Relaxed structures from a DFT study of P on Be's site in BeO (P63mc)

They can include metastable forms and reference structures, such as a clean host or a free molecule. Learned potentials proposed many of the starting structures, and made any amorphous part.

A periodic cell (Be51O52P, charge +3), relaxed in r2SCAN:
104
Lattice="6.7271 6.991 0 -2.6908 9.3213 0 4.0363 2.3303 8.741" pbc="T T T"
Be 1.471 3.968 0.048
Be 5.376 6.069 0.048
Be 0.008 6.203 0.009
Be 2.694 6.229 0.009
Be -1.338 8.391 0.05
Be 1.328 8.541 0.01
Be 3.898 8.613 0.05
Be 0.127 10.941 0.048
Be 2.674 10.89 0.005
Be 5.257 10.953 0.049
Be 1.366 13.21 0.005
Be 4.029 13.183 0.005
O 6.724 8.546 1.545
O 1.346 3.889 1.65
O -1.343 8.54 1.65
O 4.03 8.545 1.65
O 2.694 10.873 1.65
O 5.379 10.88 1.65
O 4.035 13.209 1.65
O 4.032 3.882 1.653
O 0 6.213 1.651
O 2.69 6.218 1.652
O 5.377 6.212 1.65
O 1.342 8.544 1.652
O 0.003 10.873 1.65
Be 2.701 3.111 2.206
Be 4.012 5.423 2.194
Be 1.348 5.468 2.201
Be 0.021 7.747 2.208
Be 5.25 7.696 2.245
Be 2.662 7.762 2.204
Be -1.215 10.018 2.246
Be 1.374 10.085 2.2
Be 4.023 10.107 2.216
Be 6.724 10.252 2.247
Be 2.695 12.425 2.186
Be 5.377 12.458 2.204
Be 4.036 14.742 2.213
O 2.687 3.105 3.839
O 1.343 5.438 3.836
O 4.037 5.442 3.837
O -0.001 7.767 3.841
O 2.69 7.769 3.838
O 5.385 7.77 3.821
O 8.07 7.767 3.821
O 1.344 10.095 3.835
O 4.036 10.096 3.84
O 6.725 10.097 3.821
O 2.694 12.426 3.838
O 5.382 12.427 3.838
O 4.038 14.759 3.838
Be 4.041 3.884 4.3
Be 1.339 3.898 4.359
Be 2.676 6.225 4.353
Be 5.395 6.213 4.359
Be 1.343 8.541 4.377
Be 6.727 8.546 4.375
Be 4.025 8.55 4.382
Be 0.008 10.864 4.359
Be 2.689 10.861 4.352
Be 5.368 10.881 4.382
Be 4.049 13.207 4.352
Be 6.723 13.208 4.377
Be 5.385 15.522 4.382
O 4.035 3.885 5.996
O 2.69 6.212 6.023
O 5.38 6.214 6.021
O 1.347 8.545 6.028
O 4.037 8.544 6.025
O 6.727 8.546 6.016
O 9.418 8.547 6.02
O 2.688 10.877 6.023
O 5.381 10.875 6.025
O 8.073 10.875 6.02
O 4.033 13.207 6.023
O 6.725 13.205 6.027
O 5.38 15.539 6.025
Be 2.675 3.099 6.356
Be 4.034 5.457 6.354
Be 2.706 12.419 6.354
Be 2.69 7.776 6.544
Be 5.381 7.779 6.544
Be 8.064 7.764 6.545
Be 1.346 10.084 6.539
Be 4.043 10.093 6.545
Be 6.716 10.095 6.545
Be 5.388 12.425 6.544
Be 8.06 12.437 6.539
Be 4.047 14.764 6.539
Be 6.728 14.759 6.55
O 4.037 5.344 8.231
O 6.731 5.441 8.215
O 2.697 7.754 8.21
O 5.385 7.761 8.207
O 8.079 7.78 8.21
O 4.027 10.098 8.208
O 6.73 10.103 8.207
O 9.495 10.145 8.228
O 5.366 12.428 8.21
O 8.066 12.43 8.214
O 2.61 12.475 8.229
O 6.726 14.759 8.212
O 8.072 17.083 8.215
P 4.034 3.881 8.736

A periodic cell (Be51O52P, charge +1), relaxed in r2SCAN:
104
Lattice="6.7271 6.991 0 -2.6908 9.3213 0 4.0363 2.3303 8.741" pbc="T T T"
Be 1.428 3.896 0.039
Be 5.382 6.142 0.031
Be 0.02 6.162 0.015
Be 2.691 6.209 0.008
Be 3.921 8.608 0.046
Be 2.71 10.912 0.014
Be 5.285 10.944 0.048
P 0.016 1.548 0.134
O 4.015 3.888 1.647
O 1.319 8.548 1.639
O -1.355 8.572 1.618
O -0.027 10.871 1.622
O 4.02 13.243 1.642
O 1.321 3.875 1.668
O -0.007 6.209 1.662
O 2.673 6.213 1.657
O 5.354 6.241 1.657
O 3.954 8.56 1.671
O 2.68 10.898 1.663
O 5.336 10.933 1.671
O 6.502 8.669 1.762
Be 2.684 3.096 2.186
Be 4.007 5.428 2.193
Be 1.335 5.451 2.202
Be -0.011 7.769 2.175
Be 2.629 7.768 2.201
Be -1.273 10.057 2.214
Be 1.334 10.1 2.167
Be 4.002 10.122 2.212
Be 2.681 12.447 2.183
Be 5.357 12.477 2.198
Be 4.031 14.788 2.174
Be 5.22 7.751 2.27
Be 6.666 10.239 2.277
O 2.687 3.11 3.841
O 1.341 5.44 3.843
O 4.029 5.433 3.843
O -0.017 7.775 3.826
O 2.669 7.767 3.844
O 8.052 7.783 3.823
O 1.319 10.094 3.809
O 4.036 10.093 3.832
O 2.69 12.435 3.823
O 5.382 12.437 3.826
O 4.029 14.787 3.811
O 5.349 7.764 3.863
O 6.715 10.122 3.868
Be 2.678 10.856 4.33
Be 4.051 13.228 4.334
Be 1.345 3.897 4.381
Be 4.049 3.875 4.356
Be 2.68 6.217 4.369
Be 5.377 6.207 4.374
Be 1.325 8.547 4.367
Be 4.009 8.55 4.396
Be 6.707 8.553 4.385
Be -0.004 10.879 4.36
Be 5.358 10.895 4.394
Be 6.719 13.215 4.372
Be 5.372 15.537 4.37
O 2.686 10.805 5.928
O 4.096 13.243 5.934
O 4.067 3.864 6.044
O 2.697 6.205 6.028
O 5.374 6.198 6.032
O 1.341 8.54 6.017
O 4.037 8.525 6.026
O 6.722 8.542 6.026
O 9.413 8.558 6.025
O 5.382 10.876 6.028
O 8.082 10.879 6.035
O 6.746 13.21 6.016
O 5.385 15.553 6.017
Be 2.702 3.115 6.461
Be 4.036 5.423 6.459
Be 1.357 10.097 6.526
Be 2.83 12.346 6.455
Be 4.049 14.746 6.531
Be 6.73 14.763 6.549
Be 2.689 7.772 6.553
Be 5.378 7.757 6.556
Be 8.069 7.77 6.553
Be 4.039 10.084 6.561
Be 6.72 10.096 6.556
Be 5.397 12.432 6.559
Be 8.069 12.44 6.56
O 3.214 12.12 7.897
O 6.727 5.406 8.193
O 5.399 7.712 8.214
O 2.682 7.763 8.211
O 8.081 7.774 8.21
O 4.105 9.964 8.21
O 6.741 10.082 8.208
O 5.521 12.427 8.213
O 8.073 12.45 8.225
O 6.735 14.786 8.206
O 8.083 17.122 8.189
O 3.955 5.43 8.271
O 9.384 10.178 8.27
Be 2.798 10.835 8.662
Be 5.382 10.859 8.72
Be 4.12 13.125 8.665
Be 5.383 15.522 8.736
Be 8.074 15.567 8.733

A periodic cell (Be51O52P, charge -1), relaxed in r2SCAN:
104
Lattice="6.7271 6.991 0 -2.6908 9.3213 0 4.0363 2.3303 8.741" pbc="T T T"
Be 2.716 6.231 0
Be 5.451 6.232 0.037
Be -1.434 8.568 0.035
P 0.033 1.147 0.16
O 1.335 3.864 1.649
O -0.016 10.846 1.649
O 5.389 10.863 1.648
O 4.021 3.857 1.657
O 0.002 6.193 1.652
O 2.695 6.209 1.663
O 5.351 6.18 1.715
O -1.316 8.501 1.718
O 1.347 8.533 1.655
O 4.047 8.529 1.653
O 2.7 10.864 1.655
O 4.023 13.199 1.659
O 6.714 8.509 2.029
Be 2.671 3.086 2.177
Be 1.343 5.421 2.167
Be 4.019 5.408 2.199
Be 0.013 7.734 2.194
Be 2.691 7.76 2.183
Be 1.35 10.081 2.177
Be 4.055 10.087 2.18
Be 6.721 10.107 2.226
Be 2.684 12.419 2.186
Be 5.382 12.416 2.171
Be 4.037 14.748 2.207
Be 5.333 7.717 2.306
Be -1.311 10.036 2.303
O 2.684 3.093 3.838
O 1.342 5.431 3.814
O 4.026 5.417 3.848
O 0.009 7.746 3.847
O 2.689 7.768 3.828
O 1.348 10.085 3.821
O 4.042 10.085 3.833
O 2.687 12.42 3.836
O 5.381 12.42 3.824
O 4.043 14.755 3.841
O 5.34 7.745 3.916
O 8.106 7.735 3.912
O 6.719 10.123 3.884
Be 4.049 13.206 4.349
Be 1.333 3.892 4.367
Be 4.029 3.877 4.382
Be 2.677 6.212 4.357
Be 5.382 6.195 4.392
Be 1.345 8.529 4.369
Be 4.019 8.538 4.409
Be 6.725 8.541 4.388
Be 0.014 10.861 4.387
Be 2.693 10.855 4.353
Be 5.374 10.875 4.388
Be 6.73 13.191 4.368
Be 5.394 15.511 4.405
O 4.04 3.885 6.037
O 2.656 6.231 5.966
O 5.424 6.22 5.99
O 1.337 8.534 6.003
O 4.028 8.54 6.043
O 9.428 8.536 6.005
O 6.74 8.555 6.036
O 2.686 10.849 5.976
O 5.363 10.878 6.032
O 8.052 10.896 5.989
O 4.072 13.218 5.966
O 6.728 13.2 6.014
O 5.394 15.527 6.039
Be 2.652 3.11 6.495
Be 1.345 10.079 6.538
Be 2.745 12.418 6.468
Be 8.082 12.437 6.544
Be 4.038 5.511 6.555
Be 2.683 7.763 6.575
Be 5.391 7.766 6.58
Be 8.083 7.767 6.581
Be 4.019 10.093 6.588
Be 6.716 10.105 6.561
Be 5.392 12.429 6.558
Be 4.038 14.757 6.551
Be 6.73 14.751 6.561
O 4.034 5.898 8.016
O 3.011 12.302 8.02
O 9.151 10.005 8.073
O 6.724 5.431 8.2
O 8.073 7.737 8.224
O 2.635 7.838 8.216
O 5.439 7.841 8.217
O 4.031 10.072 8.223
O 6.689 10.121 8.211
O 5.449 12.434 8.211
O 8.091 12.442 8.198
O 6.716 14.746 8.211
O 8.052 17.029 8.16
Be 5.354 6.252 8.7
Be 4.037 8.546 8.727
Be 5.353 10.865 8.735
Be 8.013 10.901 8.724
Be 4.106 13.211 8.712
Be 6.758 13.205 8.737
Be 9.451 13.253 8.703
Be 5.369 15.533 8.737
Be 8.05 15.537 8.735

A periodic cell (Be51O52P, charge -3), relaxed in r2SCAN:
104
Lattice="6.7271 6.991 0 -2.6908 9.3213 0 4.0363 2.3303 8.741" pbc="T T T"
Be 5.458 6.349 0.002
Be 1.295 8.548 -0.001
Be 2.696 10.862 0.002
Be -1.443 8.65 0.058
Be -0.175 10.898 0.074
P 0.447 1.278 0.327
O 4.022 8.532 1.647
O 5.389 10.887 1.645
O 1.355 3.865 1.682
O 4.045 3.881 1.662
O 0.026 6.165 1.659
O 2.706 6.208 1.66
O 5.381 6.217 1.687
O 1.354 8.52 1.675
O 2.744 10.863 1.666
O 4.019 13.198 1.661
O -1.283 8.38 1.768
O 0.165 10.888 1.77
Be -1.288 10.054 2.041
O 6.612 8.601 2.121
Be 2.71 3.086 2.209
Be 1.364 5.409 2.166
Be 4.049 5.43 2.172
Be 0.035 7.705 2.217
Be 2.695 7.759 2.174
Be 1.406 10.071 2.206
Be 4.077 10.079 2.169
Be 2.69 12.415 2.179
Be 5.386 12.425 2.165
Be 4.05 14.754 2.204
Be 5.331 7.758 2.264
Be 6.713 10.134 2.256
O 1.348 5.442 3.819
O 4.03 5.42 3.835
O 2.693 7.765 3.835
O 1.377 10.057 3.841
O 4.062 10.078 3.828
O 2.689 12.414 3.83
O 5.383 12.43 3.819
O 4.031 14.759 3.837
O 2.686 3.108 3.857
O 0.026 7.735 3.873
O 5.318 7.73 3.922
O 8.109 7.733 3.882
O 6.719 10.165 3.916
Be 6.739 8.533 4.319
Be 2.702 10.832 4.341
Be 4.054 13.219 4.337
Be 1.336 3.903 4.384
Be 4.02 3.879 4.384
Be 2.68 6.213 4.354
Be 5.379 6.2 4.391
Be 1.353 8.524 4.39
Be 4.029 8.531 4.417
Be 0.004 10.842 4.358
Be 5.375 10.886 4.408
Be 6.729 13.191 4.386
Be 5.395 15.538 4.376
O 2.679 10.811 5.927
O 4.077 13.236 5.923
O 4.026 3.888 6.011
O 2.643 6.232 5.958
O 5.412 6.21 5.99
O 1.335 8.529 6.024
O 6.73 8.555 6.026
O 5.341 10.886 6.041
O 8.033 10.919 5.979
O 6.714 13.201 6.025
O 5.39 15.527 6.026
O 6.739 17.836 5.976
O 4.022 8.534 6.051
Be 2.727 12.402 6.397
Be 2.634 3.093 6.546
Be 1.338 10.098 6.542
Be 4.037 14.75 6.549
Be 4.02 5.484 6.554
Be 2.682 7.759 6.59
Be 5.391 7.755 6.591
Be 8.078 7.777 6.583
Be 4.005 10.101 6.613
Be 6.712 10.103 6.575
Be 5.353 12.435 6.608
Be 8.067 12.431 6.553
Be 6.717 14.753 6.567
O 3.077 12.197 7.829
O 3.977 5.896 8
O 8.983 9.915 7.992
O 6.727 5.429 8.183
O 8.036 7.694 8.214
O 5.421 7.809 8.221
O 2.614 7.851 8.224
O 4.032 10.045 8.238
O 6.626 10.114 8.215
O 5.445 12.429 8.234
O 8.075 12.441 8.196
O 6.716 14.75 8.214
O 8.042 17.086 8.175
Be 5.319 6.121 8.725
Be 4.043 8.534 8.731
Be 6.739 8.545 8.718
Be 8.028 10.855 8.694
Be 9.418 13.248 8.703
Be 5.354 15.521 8.731
Be 8.036 15.578 8.737

A periodic cell (Be51O52P, charge -2, atomic moments summing to 0.7 μB), relaxed in r2SCAN:
104
Lattice="6.7271 6.991 0 -2.6908 9.3213 0 4.0363 2.3303 8.741" pbc="T T T"
Be -1.421 8.579 0.02
Be -0.041 10.901 0.007
Be 2.705 10.873 0.003
P 0.486 1.272 0.289
O 1.345 3.866 1.679
O 4.034 3.876 1.655
O 0.013 6.178 1.658
O 2.697 6.207 1.657
O 5.373 6.217 1.679
O -1.294 8.446 1.744
O 1.349 8.525 1.665
O 4.019 8.539 1.653
O 0.099 10.863 1.734
O 2.722 10.871 1.664
O 5.38 10.886 1.652
O 4.021 13.208 1.657
O 6.626 8.591 2.048
Be 2.694 3.088 2.199
Be 1.354 5.415 2.17
Be 4.038 5.427 2.177
Be 0.027 7.72 2.206
Be 2.69 7.761 2.176
Be -1.3 10.056 2.216
Be 1.386 10.075 2.198
Be 4.06 10.086 2.176
Be 2.687 12.423 2.18
Be 5.38 12.427 2.171
Be 4.04 14.762 2.194
Be 5.325 7.753 2.26
Be 6.709 10.139 2.257
O 1.343 5.439 3.822
O 4.028 5.423 3.837
O 2.688 7.765 3.832
O 1.359 10.07 3.836
O 4.052 10.082 3.831
O 2.687 12.42 3.83
O 5.381 12.427 3.822
O 4.032 14.766 3.832
O 2.684 3.104 3.852
O 0.014 7.744 3.86
O 5.331 7.741 3.911
O 8.096 7.745 3.881
O 6.715 10.146 3.909
Be 2.696 10.841 4.341
Be 4.051 13.219 4.335
Be 1.336 3.9 4.386
Be 4.024 3.879 4.384
Be 2.678 6.213 4.356
Be 5.374 6.202 4.389
Be 1.348 8.528 4.382
Be 4.024 8.533 4.408
Be 6.721 8.543 4.366
Be 0.008 10.86 4.376
Be 5.369 10.885 4.403
Be 6.727 13.194 4.379
Be 5.39 15.528 4.384
O 2.678 10.817 5.938
O 4.076 13.235 5.931
O 4.036 3.881 6.022
O 2.65 6.228 5.967
O 5.402 6.211 5.998
O 1.334 8.532 6.017
O 4.024 8.533 6.044
O 9.421 8.528 5.993
O 6.726 8.551 6.031
O 5.348 10.883 6.041
O 8.039 10.906 5.992
O 6.718 13.204 6.021
O 5.389 15.535 6.022
Be 2.741 12.397 6.406
Be 1.335 10.094 6.537
Be 4.039 14.758 6.539
Be 2.645 3.104 6.559
Be 4.016 5.477 6.555
Be 2.679 7.761 6.577
Be 5.384 7.753 6.589
Be 8.077 7.775 6.578
Be 4.011 10.091 6.599
Be 6.711 10.104 6.574
Be 5.368 12.436 6.586
Be 8.068 12.432 6.554
Be 6.72 14.755 6.562
O 3.106 12.192 7.869
O 3.964 5.801 8.041
O 9.079 9.983 8.054
O 6.746 5.438 8.172
O 8.055 7.727 8.214
O 2.628 7.831 8.216
O 5.412 7.782 8.22
O 4.035 10.031 8.233
O 6.645 10.106 8.213
O 5.447 12.44 8.23
O 8.066 12.444 8.2
O 6.719 14.757 8.21
O 8.046 17.075 8.172
Be 5.324 6.114 8.73
Be 4.044 8.519 8.734
Be 6.729 8.541 8.726
Be 9.455 8.638 8.735
Be 5.34 10.87 8.739
Be 8.025 10.867 8.708
Be 9.406 13.245 8.711
Be 5.367 15.536 8.728
Be 8.044 15.563 8.733

A periodic cell (Be51O52P, atomic moments summing to 0.6 μB), relaxed in r2SCAN:
104
Lattice="6.7271 6.991 0 -2.6908 9.3213 0 4.0363 2.3303 8.741" pbc="T T T"
Be 1.395 3.897 0.022
Be 5.312 10.912 0.012
P 0.327 1.649 0.211
O 4.025 3.884 1.647
O 2.682 6.218 1.648
O 5.361 6.241 1.644
O 1.328 8.545 1.642
O -1.358 8.584 1.621
O 4.002 8.551 1.648
O 4.023 13.234 1.641
O 1.334 3.897 1.675
O -0.011 6.218 1.65
O 0.016 10.868 1.668
O 2.696 10.884 1.652
O 5.366 10.904 1.655
O 6.625 8.639 1.918
Be 2.691 3.105 2.195
Be 4.025 5.437 2.176
Be 1.342 5.459 2.189
Be -0.01 7.776 2.17
Be 2.666 7.772 2.175
Be 5.29 7.762 2.242
Be 1.354 10.093 2.176
Be 4.028 10.1 2.184
Be 2.683 12.437 2.176
Be 5.363 12.457 2.179
Be 4.018 14.792 2.161
Be -1.301 10.092 2.26
Be 6.697 10.21 2.298
O 2.682 3.109 3.841
O 4.027 5.431 3.834
O 1.339 5.451 3.829
O -0.016 7.773 3.821
O 2.675 7.768 3.828
O 1.334 10.088 3.813
O 4.039 10.091 3.823
O 2.685 12.43 3.822
O 5.376 12.438 3.817
O 4.027 14.777 3.808
O 5.346 7.757 3.874
O 8.069 7.766 3.86
O 6.712 10.142 3.897
Be 2.682 10.852 4.328
Be 4.042 13.223 4.332
Be 1.34 3.905 4.388
Be 4.029 3.876 4.369
Be 2.68 6.219 4.36
Be 5.371 6.208 4.373
Be 1.332 8.542 4.362
Be 4.014 8.542 4.383
Be 6.707 8.554 4.385
Be 0.001 10.873 4.373
Be 5.356 10.896 4.392
Be 6.718 13.212 4.365
Be 5.372 15.531 4.375
O 2.681 10.816 5.937
O 4.067 13.225 5.945
O 4.042 3.864 6.035
O 2.683 6.21 6.007
O 5.374 6.196 6.02
O 1.334 8.534 6.01
O 4.026 8.526 6.022
O 6.716 8.541 6.026
O 9.41 8.525 5.995
O 5.354 10.882 6.026
O 8.05 10.891 6.003
O 6.728 13.209 6.009
O 5.378 15.53 6.012
Be 2.759 12.366 6.431
Be 2.647 3.084 6.549
Be 4.019 5.427 6.496
Be 2.677 7.765 6.55
Be 1.337 10.095 6.528
Be 4.041 14.747 6.533
Be 5.375 7.755 6.554
Be 8.065 7.76 6.554
Be 4.025 10.079 6.552
Be 6.708 10.101 6.555
Be 5.384 12.434 6.555
Be 8.063 12.426 6.551
Be 6.722 14.755 6.551
O 3.069 12.188 7.941
O 9.154 9.99 8.102
O 6.739 5.421 8.185
O 3.987 5.526 8.187
O 5.383 7.743 8.207
O 8.043 7.724 8.202
O 2.669 7.769 8.204
O 4.056 10.01 8.202
O 6.664 10.085 8.198
O 5.46 12.429 8.208
O 8.072 12.428 8.206
O 6.731 14.762 8.204
O 8.065 17.101 8.185
Be 4.039 8.511 8.74
Be 6.719 8.541 8.729
Be 9.375 8.553 8.712
Be 2.734 10.816 8.676
Be 5.364 10.863 8.725
Be 8.01 10.855 8.72
Be 4.092 13.176 8.712
Be 6.745 13.208 8.74
Be 5.382 15.523 8.731
Be 8.059 15.557 8.727

A periodic cell (Be51O52P, charge +2, atomic moments summing to 0.7 μB), relaxed in r2SCAN:
104
Lattice="6.7271 6.991 0 -2.6908 9.3213 0 4.0363 2.3303 8.741" pbc="T T T"
Be 1.427 3.904 0.041
Be 5.38 6.134 0.026
Be 0.003 6.197 0.008
Be 2.686 6.218 0.004
Be -1.342 8.454 0.028
Be 1.324 8.544 0.003
Be 3.911 8.599 0.017
Be 0.114 10.932 0.016
Be 2.684 10.894 0.001
Be 5.301 10.891 0.041
Be 1.367 13.22 0.003
P 0.001 1.317 0.066
O 2.689 6.223 1.648
O 1.344 8.551 1.65
O 4.033 8.551 1.645
O -0.001 10.882 1.644
O 2.693 10.882 1.649
O 4.037 13.223 1.645
O 1.348 3.899 1.653
O 4.036 3.891 1.653
O 0.001 6.221 1.651
O 5.372 6.23 1.653
O -1.338 8.559 1.653
O 6.723 8.632 1.678
O 5.375 10.89 1.652
Be 2.698 3.119 2.199
Be 4.019 5.435 2.191
Be 1.35 5.465 2.193
Be 0.015 7.762 2.197
Be 2.672 7.768 2.195
Be 1.364 10.096 2.19
Be 4.027 10.112 2.206
Be 6.722 10.223 2.24
Be 2.696 12.435 2.182
Be 5.377 12.456 2.192
Be 4.035 14.765 2.198
Be 5.282 7.729 2.258
Be -1.252 10.057 2.253
O 2.686 3.108 3.834
O 1.347 5.448 3.833
O 4.037 5.442 3.836
O -0.001 7.773 3.836
O 2.691 7.769 3.838
O 5.377 7.769 3.846
O 8.072 7.773 3.838
O 1.344 10.098 3.83
O 4.034 10.097 3.837
O 6.72 10.11 3.84
O 2.697 12.431 3.829
O 5.384 12.435 3.829
O 4.037 14.77 3.833
Be 4.04 3.883 4.318
Be 4.051 13.215 4.346
Be 1.335 3.903 4.356
Be 2.687 6.22 4.364
Be 5.385 6.208 4.373
Be 1.344 8.543 4.373
Be 4.023 8.552 4.388
Be 6.723 8.553 4.383
Be 0.008 10.872 4.364
Be 2.69 10.869 4.351
Be 5.368 10.888 4.378
Be 6.727 13.213 4.37
Be 5.385 15.531 4.382
O 4.035 3.869 5.987
O 2.702 6.196 6.037
O 5.37 6.197 6.039
O 1.352 8.541 6.024
O 4.035 8.54 6.03
O 6.719 8.542 6.023
O 9.415 8.546 6.013
O 2.692 10.876 6.01
O 5.373 10.879 6.022
O 8.054 10.883 5.999
O 4.052 13.218 5.996
O 6.73 13.211 6.02
O 5.382 15.542 6.025
Be 2.656 3.109 6.399
Be 2.725 12.429 6.394
Be 4.035 5.409 6.451
Be 8.066 7.768 6.549
Be 1.348 10.089 6.534
Be 4.037 10.093 6.548
Be 6.708 10.097 6.543
Be 5.393 12.431 6.54
Be 8.06 12.435 6.543
Be 4.05 14.764 6.545
Be 2.695 7.761 6.553
Be 5.375 7.762 6.556
Be 6.731 14.762 6.551
O 9.343 10.168 8.127
O 2.765 12.496 8.125
O 6.748 5.45 8.214
O 2.704 7.731 8.212
O 5.372 7.734 8.212
O 8.078 7.781 8.21
O 4.024 10.09 8.208
O 6.703 10.098 8.202
O 5.389 12.432 8.203
O 8.055 12.436 8.212
O 6.731 14.766 8.209
O 8.075 17.082 8.197
O 4.035 5.208 8.283
Be 8.075 15.517 8.739

A periodic cell (Be51O52P, charge +1), relaxed in r2SCAN:
104
Lattice="6.7271 6.991 0 -2.6908 9.3213 0 4.0363 2.3303 8.741" pbc="T T T"
Be 1.409 3.861 0.047
Be -0.002 6.195 0.013
Be 2.682 6.204 0.004
Be 5.393 6.194 0.014
Be -1.361 8.524 0.013
Be 1.316 8.537 0.004
Be 3.908 8.575 0
Be 5.326 10.848 0.047
Be 2.699 10.89 0.006
Be 1.372 13.224 0.006
P 0.004 1.174 0.103
O -0.001 10.877 1.643
O 4.038 13.219 1.648
O 1.347 3.895 1.665
O 4.035 3.886 1.657
O 0.003 6.216 1.656
O 2.689 6.215 1.653
O 5.362 6.225 1.671
O 1.346 8.547 1.656
O 4.032 8.545 1.65
O -1.326 8.554 1.67
O 2.695 10.88 1.655
O 5.375 10.889 1.662
O 6.715 8.663 1.807
Be 2.696 3.109 2.197
Be 4.025 5.433 2.195
Be 1.351 5.458 2.194
Be 0.012 7.764 2.199
Be 2.68 7.763 2.195
Be 1.357 10.094 2.189
Be 4.029 10.101 2.203
Be 2.695 12.434 2.184
Be 5.379 12.451 2.19
Be 4.037 14.773 2.19
Be 5.321 7.751 2.266
Be -1.293 10.081 2.255
Be 6.72 10.201 2.264
O 2.686 3.104 3.835
O 1.351 5.447 3.836
O 4.036 5.431 3.846
O 0.002 7.768 3.843
O 2.693 7.761 3.845
O 1.345 10.093 3.832
O 4.038 10.092 3.839
O 2.698 12.427 3.829
O 5.388 12.432 3.828
O 4.037 14.772 3.834
O 5.37 7.762 3.871
O 8.074 7.77 3.854
O 6.717 10.123 3.873
Be 4.039 3.872 4.337
Be 4.056 13.217 4.34
Be 1.333 3.902 4.365
Be 2.693 6.21 4.375
Be 5.38 6.201 4.384
Be 1.347 8.537 4.375
Be 4.025 8.545 4.396
Be 6.722 8.553 4.394
Be 0.005 10.867 4.369
Be 2.692 10.864 4.353
Be 5.368 10.887 4.389
Be 6.731 13.209 4.372
Be 5.387 15.532 4.382
O 4.037 3.848 6
O 2.711 6.181 6.05
O 1.358 8.529 6.023
O 4.036 8.531 6.039
O 6.719 8.535 6.038
O 9.415 8.536 6.007
O 2.695 10.863 5.997
O 5.363 10.878 6.03
O 8.037 10.886 5.987
O 4.075 13.225 5.969
O 6.738 13.21 6.02
O 5.386 15.539 6.027
O 5.369 6.181 6.053
Be 2.631 3.101 6.437
Be 2.758 12.422 6.424
Be 4.04 5.371 6.502
Be 1.351 10.085 6.535
Be 5.399 12.432 6.545
Be 8.062 12.425 6.55
Be 4.056 14.756 6.55
Be 2.699 7.747 6.564
Be 5.374 7.748 6.568
Be 8.073 7.764 6.561
Be 4.028 10.088 6.563
Be 6.698 10.094 6.551
Be 6.734 14.759 6.555
O 2.918 12.481 8.047
O 9.206 10.152 8.069
O 6.76 5.452 8.215
O 2.711 7.708 8.218
O 5.364 7.711 8.222
O 8.081 7.775 8.218
O 4.012 10.081 8.219
O 6.668 10.086 8.208
O 5.428 12.429 8.206
O 8.058 12.433 8.214
O 6.737 14.761 8.21
O 8.077 17.057 8.181
O 4.041 5.137 8.31
Be 4.159 13.245 8.734
Be 8.081 15.516 8.739

A periodic cell (Be51O52P, charge +1), relaxed in r2SCAN:
104
Lattice="6.7271 6.991 0 -2.6908 9.3213 0 4.0363 2.3303 8.741" pbc="T T T"
Be 5.364 6.129 0.045
Be 2.72 6.278 0.011
Be -1.338 8.416 0.043
Be 1.351 8.562 0.001
Be 3.994 8.627 0.028
Be 0.064 10.922 0.029
Be 3.981 13.233 0.016
P 0.049 1.593 0.107
O 1.326 3.879 1.619
O 4.008 3.871 1.648
O 0 6.208 1.639
O 1.346 8.549 1.646
O 5.395 10.874 1.622
O 2.696 6.229 1.659
O 5.357 6.169 1.67
O 6.731 8.31 1.736
O -1.326 8.488 1.669
O 4.052 8.55 1.652
O -0.015 10.862 1.657
O 2.693 10.876 1.65
O 4.012 13.199 1.668
Be 2.671 3.11 2.184
Be 1.341 5.448 2.164
Be 4.007 5.413 2.196
Be 0.023 7.735 2.199
Be 2.68 7.779 2.188
Be 1.362 10.095 2.191
Be 4.046 10.113 2.187
Be 6.724 10.209 2.213
Be 2.673 12.427 2.193
Be 5.375 12.44 2.176
Be 4.035 14.727 2.213
Be 5.289 7.677 2.257
Be -1.255 9.99 2.271
O 2.684 3.116 3.84
O 1.328 5.435 3.807
O 4.027 5.444 3.833
O 0.005 7.766 3.84
O 2.686 7.795 3.816
O 5.366 7.776 3.842
O 1.344 10.109 3.832
O 4.037 10.113 3.834
O 6.725 10.098 3.817
O 5.378 12.43 3.83
O 4.047 14.755 3.836
O 8.088 7.758 3.864
O 2.678 12.438 3.851
Be 2.661 6.241 4.328
Be 1.345 3.9 4.361
Be 4.028 3.911 4.362
Be 5.395 6.221 4.355
Be 6.725 8.547 4.378
Be 1.34 8.555 4.375
Be 4.021 8.559 4.383
Be 0.01 10.885 4.378
Be 2.686 10.878 4.363
Be 5.374 10.886 4.375
Be 4.038 13.207 4.363
Be 6.723 13.208 4.368
Be 5.388 15.523 4.394
O 2.623 6.272 5.927
O 5.436 6.264 5.946
O 1.325 8.579 6.015
O 4.029 8.569 6.023
O 6.742 8.582 6.011
O 9.422 8.58 6.031
O 2.683 10.895 6.026
O 5.385 10.892 6.022
O 8.085 10.898 6.022
O 4.022 13.21 6.03
O 6.71 13.219 6.02
O 5.381 15.55 6.03
O 4.039 3.939 6.054
Be 2.699 3.138 6.472
Be 4.024 5.627 6.465
Be 2.684 12.441 6.456
Be 8.074 12.468 6.526
Be 4.022 14.782 6.538
Be 2.673 7.804 6.559
Be 5.39 7.805 6.557
Be 8.068 7.787 6.551
Be 1.336 10.109 6.559
Be 4.041 10.113 6.553
Be 6.736 10.124 6.552
Be 5.382 12.443 6.551
Be 6.719 14.777 6.555
O 4.018 6.1 7.904
O 6.681 5.447 8.198
O 8.074 7.785 8.209
O 2.604 7.923 8.212
O 5.46 7.912 8.205
O 4.049 10.125 8.204
O 6.77 10.158 8.208
O 5.374 12.449 8.212
O 8.096 12.469 8.193
O 6.692 14.775 8.211
O 8.042 17.104 8.224
O 9.476 10.068 8.272
O 2.658 12.326 8.273
Be 5.351 6.347 8.665
Be 4.042 8.569 8.717
Be 6.734 13.233 8.737
Be 9.423 13.358 8.667
Be 5.349 15.543 8.737
